Relaxed structures: TaCo2

In TaCo2, every Ta atom was replaced by Ti, Nb or W. Each began in the structure of TaCo2, and the atoms and the lattice relaxed within its symmetry.

TaCo2 (C2/m), spin-polarized, relaxed in PBEsol (our DFT code):
{"group": "C2/m", "cell": {"a": 8.036, "b": 3.733, "c": 5.105, "beta": 104.48}, "sites": [["Co", "2a", 0, 0, 0], ["Co", "2c", 0, 0, 0.5], ["Co", "4i", 0.1749, 0.5, 0.3209], ["Ta", "4i", 0.1459, 0.5, 0.8003]]}

TaCo2 (C2/m), spin-polarized, relaxed in r2SCAN (our DFT code) (doubtful):
{"group": "C2/m", "cell": {"a": 7.618, "b": 4.129, "c": 4.981, "beta": 98.86}, "sites": [["Co", "2a", 0, 0, 0], ["Co", "2c", 0, 0, 0.5], ["Co", "4i", 0.187, 0.5, 0.304], ["Ta", "4i", 0.1482, 0.5, 0.7956]]}

TiCo2 (C2/m), spin-polarized, relaxed in PBEsol (our DFT code):
{"group": "C2/m", "cell": {"a": 7.867, "b": 3.649, "c": 4.978, "beta": 104.49}, "sites": [["Co", "2a", 0, 0, 0], ["Co", "2c", 0, 0, 0.5], ["Co", "4i", 0.1776, 0.5, 0.3338], ["Ti", "4i", 0.1439, 0.5, 0.81]]}

NbCo2 (C2/m), spin-polarized, relaxed in PBEsol (our DFT code):
{"group": "C2/m", "cell": {"a": 8.047, "b": 3.721, "c": 5.11, "beta": 104.56}, "sites": [["Co", "2a", 0, 0, 0], ["Co", "2c", 0, 0, 0.5], ["Co", "4i", 0.174, 0.5, 0.3214], ["Nb", "4i", 0.1458, 0.5, 0.7993]]}

NbCo2 (C2/m), spin-polarized, relaxed in r2SCAN (our DFT code) (doubtful):
{"group": "C2/m", "cell": {"a": 7.534, "b": 4.209, "c": 4.97, "beta": 97.01}, "sites": [["Co", "2a", 0, 0, 0], ["Co", "2c", 0, 0, 0.5], ["Co", "4i", 0.1878, 0.5, 0.2954], ["Nb", "4i", 0.1495, 0.5, 0.7905]]}

WCo2 (C2/m), relaxed in PBEsol (our DFT code):
{"group": "C2/m", "cell": {"a": 8.059, "b": 3.584, "c": 5.124, "beta": 107.29}, "sites": [["Co", "2a", 0, 0, 0], ["Co", "2c", 0, 0, 0.5], ["Co", "4i", 0.1687, 0.5, 0.3282], ["W", "4i", 0.1546, 0.5, 0.8068]]}

WCo2 (C2/m), relaxed in MS1 (VASP):
{"group": "C2/m", "cell": {"a": 8.087, "b": 3.576, "c": 5.123, "beta": 107.56}, "sites": [["Co", "2a", 0, 0, 0], ["Co", "2c", 0, 0, 0.5], ["Co", "4i", 0.1679, 0.5, 0.3276], ["W", "4i", 0.1553, 0.5, 0.808]]}

WCo2 (C2/m), held on the lattice of TaCo2, spin-polarized, relaxed in PBEsol (our DFT code):
{"group": "C2/m", "cell": {"a": 8.036, "b": 3.733, "c": 5.105, "beta": 104.48}, "sites": [["Co", "2a", 0, 0, 0], ["Co", "2c", 0, 0, 0.5], ["Co", "4i", 0.1683, 0.5, 0.3224], ["W", "4i", 0.1536, 0.5, 0.8043]]}

WCo2 (C2/m), held on the lattice of TaCo2, spin-polarized, relaxed in r2SCAN (our DFT code) (doubtful):
{"group": "C2/m", "cell": {"a": 7.821, "b": 3.973, "c": 5.098, "beta": 102.83}, "sites": [["Co", "2a", 0, 0, 0], ["Co", "2c", 0, 0, 0.5], ["Co", "4i", 0.1822, 0.5, 0.3262], ["W", "4i", 0.1529, 0.5, 0.8073]]}
